Au2CuZn4 (R-3m)

The starting structure is a calculated one from the Alexandria database (agm005881270).

How was it computed?
Structure relaxed by r2SCAN in our DFT code. Relaxed separately: PBEsol (our DFT code) and the machine-learned potential PET-MAD-S 1.6.

Computing times, on virtual CPUs of a shared Intel Xeon server
Method | k-points | One run
r2SCAN (our DFT code) | 10×10×10 | 2.9 min on 1 CPU
PBEsol (our DFT code) | 10×10×10 | 1.9 min on 1 CPU
MS-B86bl (VASP) | 10×10×10 | not given
r2SCAN+SOC (our DFT code) | 10×10×10 | 5.4 min on 2 CPUs
HSE06 (our DFT code) | 8×8×8 | 80 s on 8 CPUs
PET-MAD-S 1.6 | n/a | under 1 s on 1 CPU
One run is the wall time to compute the 7-atom cell from scratch, at fixed geometry with those k-points, plus any analysis of its bands, orbitals and charges, which differs between methods.

The density of states is a broadened average over interpolated bands, and can be 20% or more from the value at the Fermi level itself.

Where are the atoms?
The crystal is trigonal (R-3m). Its primitive cell in POSCAR format:
Au2CuZn4
1.0
2.1512 3.726 0
-2.1512 3.726 0
0 -2.484 6.8831
Cu Zn Au
1 4 2
Direct
0 0 0
0.1269 0.1269 0.3807
0.8731 0.8731 0.6193
0.3797 0.3797 0.1392
0.6203 0.6203 0.8608
0.2517 0.2517 0.755
0.7483 0.7483 0.245

What does the calculation predict?
Formation energy (eV/atom): r2SCAN gives −0.172, PBEsol gives −0.151, PET-MAD-S 1.6 gives −0.174
Volume per atom (Å³): r2SCAN gives 15.76, PBEsol gives 15.52, PET-MAD-S 1.6 gives 15.87
Bulk modulus (GPa): PBEsol gives 118, PET-MAD-S 1.6 gives 97
Density of states at E_F (states/eV per atom): r2SCAN gives 0.26, PBEsol gives 0.27
Highest phonon at Γ (cm⁻¹): PBEsol gives 187, PET-MAD-S 1.6 gives 177

It has no band gap in r2SCAN. It has none in HSE06 either.

What is known of its stability?
At 0 K, PET-MAD-S 1.6 finds no imaginary vibration in a supercell of 28 atoms.